Relaxed structures: MnAl2Ge

The outermost plane of Al on both faces of a (001) film of MnAl2Ge was replaced by Ga, In or Tl. The film has 8 atoms in its cell. They relaxed, at the in-plane lattice that an earlier step gave it.

A (001) film of MnAl2Ge, about 8 Å thick (on the ordered crystal's own axes), spin-polarized, relaxed in PBEsol:
8
Lattice="4.2712 -0.0004 0 -1.7056 3.4153 0 0 0 19.6967" pbc="T T F"
Al 1.344 2.805 6.641
Ge 3.392 1.694 7.75
Mn 1.253 0.626 7.882
Al 1.489 2.877 9.29
Al 1.076 0.538 10.407
Mn 1.313 2.789 11.814
Ge -0.826 1.721 11.947
Al 1.222 0.61 13.056

A (001) film of MnAl2Ge, about 8 Å thick (on the ordered crystal's own axes), spin-polarized, relaxed in r2SCAN (doubtful):
8
Lattice="4.2712 -0.0004 0 -1.7056 3.4153 0 0 0 19.6967" pbc="T T F"
Al 1.375 2.82 6.626
Ge 3.381 1.688 7.723
Mn 1.244 0.621 7.872
Al 1.487 2.876 9.28
Al 1.079 0.539 10.417
Mn 1.321 2.793 11.825
Ge -0.815 1.726 11.974
Al 1.191 0.595 13.071

A (001) film of MnAl2Ge, about 8 Å thick (on the ordered crystal's own axes), with Ga for the outermost Al, spin-polarized, relaxed in PBEsol:
8
Lattice="4.2712 -0.0004 0 -1.7056 3.4153 0 0 0 19.416" pbc="T T F"
Ga 1.24 2.753 6.147
Ge 3.301 1.648 7.509
Mn 1.155 0.577 7.81
Al 1.486 2.876 9.071
Al 1.08 0.539 10.345
Mn 1.411 2.838 11.606
Ge -0.735 1.767 11.907
Ga 1.326 0.662 13.269

A (001) film of MnAl2Ge, about 8 Å thick (on the ordered crystal's own axes), with Ga for the outermost Al, spin-polarized, relaxed in r2SCAN (doubtful):
8
Lattice="4.2712 -0.0004 0 -1.7056 3.4153 0 0 0 19.416" pbc="T T F"
Ga 1.158 2.712 5.586
Ge 3.23 1.613 7.106
Mn 1.081 0.54 7.866
Al 1.511 2.888 8.952
Al 1.055 0.527 10.464
Mn 1.485 2.875 11.55
Ge -0.664 1.802 12.31
Ga 1.408 0.703 13.83

A (001) film of MnAl2Ge, about 8 Å thick (on the ordered crystal's own axes), with In for the outermost Al, spin-polarized, relaxed in PBEsol:
8
Lattice="4.2712 -0.0004 0 -1.7056 3.4153 0 0 0 19.416" pbc="T T F"
In 1.213 2.739 5.607
Ge 3.296 1.646 7.488
Mn 1.135 0.567 7.858
Al 1.496 2.881 9.027
Al 1.069 0.534 10.389
Mn 1.431 2.848 11.558
Ge -0.731 1.769 11.928
In 1.353 0.676 13.809

A (001) film of MnAl2Ge, about 8 Å thick (on the ordered crystal's own axes), with In for the outermost Al, spin-polarized, relaxed in r2SCAN (doubtful):
8
Lattice="4.2712 -0.0004 0 -1.7056 3.4153 0 0 0 19.416" pbc="T T F"
In 1.084 2.675 5.268
Ge 3.202 1.599 7.161
Mn 1.064 0.531 7.86
Al 1.501 2.883 8.953
Al 1.065 0.532 10.463
Mn 1.502 2.884 11.556
Ge -0.636 1.816 12.255
In 1.481 0.74 14.148

A (001) film of MnAl2Ge, about 8 Å thick (on the ordered crystal's own axes), with Tl for the outermost Al, spin-polarized, relaxed in PBEsol:
8
Lattice="4.2712 -0.0004 0 -1.7056 3.4153 0 0 0 19.416" pbc="T T F"
Tl 1.228 2.747 5.43
Ge 3.287 1.641 7.446
Mn 1.119 0.559 7.887
Al 1.495 2.88 9.008
Al 1.07 0.535 10.408
Mn 1.446 2.856 11.528
Ge -0.721 1.773 11.97
Tl 1.338 0.668 13.986

A (001) film of MnAl2Ge, about 8 Å thick (on the ordered crystal's own axes), with Tl for the outermost Al, spin-polarized, relaxed in r2SCAN (doubtful):
8
Lattice="4.2712 -0.0004 0 -1.7056 3.4153 0 0 0 19.416" pbc="T T F"
Tl 1.066 2.666 5.166
Ge 3.18 1.588 7.197
Mn 1.042 0.52 7.856
Al 1.484 2.875 8.956
Al 1.081 0.54 10.46
Mn 1.524 2.895 11.56
Ge -0.615 1.827 12.219
Tl 1.499 0.749 14.25
